Tetragonal Pt2NBr from first principles

Pt2NBr was modelled from Pt2NI (P-4m2; itself made from PtS by substitution) by replacing I by Br.

The geometry is from PBEsol (Quantum ESPRESSO, 80 Ry cutoff) under symmetry constraints. Values from the machine-learned potential PET-OMAD-S follow a separate relaxation.

Computing times, on virtual CPUs of a shared server
Method | k-points | One run
PBEsol (Quantum ESPRESSO) | 10×10×5 | 92 s on 6 CPUs
SCAN (VASP) | 10×10×5 | not given
HSE06 (VASP) | 6×6×3 | not given
PET-OMAD-S | n/a | under 1 s on 1 CPU
One run is the wall time to compute the 4-atom cell from scratch, at fixed geometry with those k-points, plus any analysis of its bands, orbitals and charges, which differs between methods.

A machine-learned potential finds that this structure, once disturbed, distorts and gains at least 162 meV per atom. The formation energy's elemental references include the Br2 molecule.

The crystal is tetragonal (P-4m2). Its primitive cell in POSCAR format:
Pt2NBr
1.0
3.1063 0 0
0 3.1063 0
0 0 6.6902
N Br Pt
1 1 2
Direct
0 0 0
0 0 0.5
0.5 0 0.1929
0 0.5 0.8071

Pt has 2 Br at 2.58 and 2 N at 2.02 Å.

Formation energy (eV/atom): PBEsol gives 0.400, PET-OMAD-S gives 0.439
Volume per atom (Å³): PBEsol gives 16.14, PET-OMAD-S gives 16.23
Bulk modulus (GPa): PET-OMAD-S gives 122

It has no band gap in PBEsol.

At 0 K, PET-OMAD-S finds it unstable, with imaginary vibration in a supercell of 16 atoms (down to 71i cm⁻¹). In PBEsol it is unstable against its elements.